Relaxed structures: HfNiGe

Films of HfNiGe were cut with (10-10) or (11-20) faces. Each has the bulk's composition, and bare surfaces. Indices refer to the conventional cell of the ordered crystal (P63mc). The in-plane lattice was held at the bulk's, and all atoms relaxed.

HfNiGe (P63mc), relaxed in r2SCAN (VASP):
{"group": "P6_3mc", "cell": {"a": 4.064, "c": 6.47}, "sites": [["Ge", "2b", "1/3", "2/3", 0.768], ["Hf", "2a", 0, 0, 0.0009], ["Ni", "2b", "1/3", "2/3", 0.1664]]}

HfNiGe (P63mc), relaxed in PBEsol (VASP):
{"group": "P6_3mc", "cell": {"a": 4.054, "c": 6.4}, "sites": [["Ge", "2b", "1/3", "2/3", 0.7662], ["Hf", "2a", 0, 0, 0.4995], ["Ni", "2b", "1/3", "2/3", 0.1697]]}

The (10-10) surface of HfNiGe (P63mc), 10.6 Å film, relaxed in r2SCAN (VASP):
18
Lattice="4.0648 0 0 0 6.4701 0 0 0 22.3804" pbc="T T F"
Ge 0 4.757 6.485
Ni 0 2.207 6.593
Hf 2.032 6.433 7.511
Hf 2.032 3.293 7.69
Ge 0 1.405 8.829
Ni 0 5.383 8.897
Ni 2.032 2.114 10.004
Ge 2.032 4.779 10.019
Hf 0 3.232 11.128
Hf 0 6.467 11.253
Ge 2.032 1.544 12.362
Ni 2.032 5.349 12.376
Ni 0 2.148 13.484
Ge 0 4.64 13.551
Hf 2.032 0.058 14.691
Hf 2.032 3.198 14.869
Ni 0 5.442 15.788
Ge 0 1.522 15.896

The (10-10) surface of HfNiGe (P63mc), 10.6 Å film, relaxed in PBEsol (VASP):
18
Lattice="4.0537 0 0 0 6.4002 0 0 0 22.3804" pbc="T T F"
Ge 0 4.713 6.49
Ni 0 2.169 6.603
Hf 2.027 6.381 7.531
Hf 2.027 3.26 7.701
Ge 0 1.403 8.845
Ni 0 5.311 8.896
Ni 2.027 2.066 10.007
Ge 2.027 4.738 10.021
Hf 0 3.201 11.126
Hf 0 0.001 11.255
Ge 2.027 1.538 12.36
Ni 2.027 5.266 12.373
Ni 0 2.111 13.484
Ge 0 4.603 13.535
Hf 2.027 0.06 14.68
Hf 2.027 3.181 14.849
Ni 0 5.369 15.777
Ge 0 1.513 15.89

The (11-20) surface of HfNiGe (P63mc), 8.1 Å film, relaxed in r2SCAN (VASP):
24
Lattice="6.4701 0 0 0 7.0405 0 0 0 19.0928" pbc="T T F"
Ge 1.468 1.257 6.38
Ge 4.703 5.784 6.38
Ni 5.433 1.089 6.579
Hf 3.196 3.498 6.605
Hf 6.431 3.543 6.605
Ni 2.198 5.951 6.579
Hf 3.274 0.01 8.462
Ge 4.741 2.352 8.532
Ge 1.506 4.689 8.532
Hf 0.039 7.031 8.462
Ni 2.134 2.358 8.579
Ni 5.369 4.683 8.579
Ni 5.369 1.163 10.514
Ni 2.134 5.878 10.514
Ge 1.506 1.168 10.561
Hf 0.039 3.51 10.631
Hf 3.274 3.53 10.631
Ge 4.741 5.872 10.561
Hf 6.431 0.022 12.488
Ni 2.198 2.431 12.513
Ni 5.433 4.61 12.513
Hf 3.196 7.018 12.488
Ge 4.703 2.263 12.713
Ge 1.468 4.777 12.713

The (11-20) surface of HfNiGe (P63mc), 8.1 Å film, relaxed in PBEsol (VASP):
24
Lattice="6.4002 0 0 0 7.0211 0 0 0 19.0928" pbc="T T F"
Ge 1.465 1.24 6.378
Ge 4.665 5.782 6.378
Ni 5.348 1.103 6.585
Hf 3.181 3.482 6.602
Hf 6.381 3.539 6.602
Ni 2.148 5.919 6.585
Hf 3.239 0.009 8.467
Ge 4.703 2.351 8.543
Ge 1.503 4.67 8.543
Hf 0.039 7.012 8.467
Ni 2.092 2.346 8.569
Ni 5.292 4.675 8.569
Ge 1.503 1.16 10.55
Ni 5.292 1.165 10.524
Ni 2.092 5.856 10.524
Ge 4.703 5.861 10.55
Hf 0.039 3.502 10.626
Hf 3.239 3.519 10.626
Hf 6.381 0.028 12.491
Ni 2.148 2.408 12.508
Ni 5.348 4.613 12.508
Hf 3.181 6.993 12.491
Ge 4.665 2.271 12.715
Ge 1.465 4.75 12.715
